Relaxed structures: Ga3Al3N2P4

Biaxial strain was applied to Ga3Al3N2P4 in the (010) plane. Positive strain is tensile. Indices refer to the conventional cell of the ordered crystal (Cm). The atoms and the rest of the lattice relaxed, so that the only stress is the imposed one.

Ga3Al3N2P4 (Cm), -1.6% biaxial strain in the (010) plane, relaxed in LDA (VASP):
{"group": "Cm", "cell": {"a": 13.12, "b": 3.649, "c": 8.48, "beta": 106.19}, "sites": [["Al", "2a", 0.069, 0, 0.5915], ["Al", "2a", 0.1263, 0, 0.2639], ["Al", "2a", 0.3899, 0, 0.2811], ["Ga", "2a", 0.2338, 0.5, 0.9316], ["Ga", "2a", 0.2646, 0.5, 0.5752], ["Ga", "2a", 0.4248, 0, 0.8682], ["N", "2a", 0.183, 0, 0.4974], ["N", "2a", 0.341, 0.5, 0.8109], ["P", "2a", 0.0209, 0.5, 0.154], ["P", "2a", 0.0673, 0.5, 0.751], ["P", "2a", 0.234, 0, 0.0875], ["P", "2a", 0.3934, 0.5, 0.4397]]}

Ga3Al3N2P4 (Cm), -0.8% biaxial strain in the (010) plane, relaxed in LDA (VASP):
{"group": "Cm", "cell": {"a": 13.227, "b": 3.625, "c": 8.549, "beta": 106.19}, "sites": [["Al", "2a", 0.0694, 0, 0.5912], ["Al", "2a", 0.126, 0, 0.2633], ["Al", "2a", 0.3898, 0, 0.281], ["Ga", "2a", 0.2338, 0.5, 0.9312], ["Ga", "2a", 0.2649, 0.5, 0.5747], ["Ga", "2a", 0.4249, 0, 0.8677], ["N", "2a", 0.1823, 0, 0.4962], ["N", "2a", 0.3402, 0.5, 0.81], ["P", "2a", 0.0196, 0.5, 0.1533], ["P", "2a", 0.068, 0.5, 0.7525], ["P", "2a", 0.2346, 0, 0.0892], ["P", "2a", 0.3944, 0.5, 0.4417]]}

Ga3Al3N2P4 (Cm), +0.8% biaxial strain in the (010) plane, relaxed in LDA (VASP):
{"group": "Cm", "cell": {"a": 13.44, "b": 3.583, "c": 8.687, "beta": 106.19}, "sites": [["Al", "2a", 0.0699, 0, 0.5906], ["Al", "2a", 0.1256, 0, 0.2624], ["Al", "2a", 0.3896, 0, 0.2806], ["Ga", "2a", 0.2336, 0.5, 0.9302], ["Ga", "2a", 0.2655, 0.5, 0.5739], ["Ga", "2a", 0.4251, 0, 0.8669], ["N", "2a", 0.1811, 0, 0.4943], ["N", "2a", 0.339, 0.5, 0.8086], ["P", "2a", 0.0177, 0.5, 0.1526], ["P", "2a", 0.0693, 0.5, 0.7548], ["P", "2a", 0.2356, 0, 0.0923], ["P", "2a", 0.396, 0.5, 0.4448]]}

Ga3Al3N2P4 (Cm), +1.6% biaxial strain in the (010) plane, relaxed in LDA (VASP):
{"group": "Cm", "cell": {"a": 13.547, "b": 3.566, "c": 8.755, "beta": 106.19}, "sites": [["Al", "2a", 0.0701, 0, 0.5904], ["Al", "2a", 0.1254, 0, 0.262], ["Al", "2a", 0.3896, 0, 0.2806], ["Ga", "2a", 0.2336, 0.5, 0.9299], ["Ga", "2a", 0.2657, 0.5, 0.5734], ["Ga", "2a", 0.4251, 0, 0.8666], ["N", "2a", 0.1806, 0, 0.4934], ["N", "2a", 0.3384, 0.5, 0.808], ["P", "2a", 0.0169, 0.5, 0.1524], ["P", "2a", 0.0698, 0.5, 0.7556], ["P", "2a", 0.2362, 0, 0.0935], ["P", "2a", 0.3967, 0.5, 0.446]]}

Ga3Al3N2P4 (Cm), +1.6% biaxial strain in the (010) plane, other dimensions held, relaxed in LDA (VASP):
{"group": "Cm", "cell": {"a": 13.547, "b": 3.602, "c": 8.755, "beta": 106.19}, "sites": [["Al", "2a", 0.0702, 0, 0.5907], ["Al", "2a", 0.1253, 0, 0.2621], ["Al", "2a", 0.3893, 0, 0.2808], ["Ga", "2a", 0.2335, 0.5, 0.9302], ["Ga", "2a", 0.2658, 0.5, 0.5738], ["Ga", "2a", 0.4253, 0, 0.8671], ["N", "2a", 0.1806, 0, 0.4936], ["N", "2a", 0.3385, 0.5, 0.8083], ["P", "2a", 0.0173, 0.5, 0.1535], ["P", "2a", 0.0697, 0.5, 0.7546], ["P", "2a", 0.2359, 0, 0.0926], ["P", "2a", 0.3964, 0.5, 0.4449]]}
